Relaxed structures: Ag2InGaTe4

In Ag2InGaTe4, every Te atom was replaced by S or Se. Each began in the structure of Ag2InGaTe4, and the atoms and the lattice relaxed within its symmetry.

Ag2InGaTe4 (I-4), relaxed in PBE (VASP):
{"group": "I-4", "cell": {"a": 6.483, "c": 12.683}, "sites": [["Ag", "2a", 0, 0, 0], ["Ag", "2c", 0, 0.5, 0.25], ["Ga", "2b", 0, 0, 0.5], ["In", "2d", 0, 0.5, 0.75], ["Te", "8g", 0.2377, 0.2448, 0.3802]]}

Ag2InGaS4 (I-4), relaxed in PBEsol (our DFT code):
{"group": "I-4", "cell": {"a": 5.722, "c": 10.934}, "sites": [["Ag", "2a", 0, 0, 0], ["Ag", "2c", 0, 0.5, 0.25], ["Ga", "2b", 0, 0, 0.5], ["In", "2d", 0, 0.5, 0.75], ["S", "8g", 0.2319, 0.765, 0.6184]]}

Ag2InGaSe4 (I-4), relaxed in PBEsol (our DFT code):
{"group": "I-4", "cell": {"a": 5.984, "c": 11.512}, "sites": [["Ag", "2a", 0, 0, 0], ["Ag", "2c", 0, 0.5, 0.25], ["Ga", "2b", 0, 0, 0.5], ["In", "2d", 0, 0.5, 0.75], ["Se", "8g", 0.2362, 0.2375, 0.3811]]}
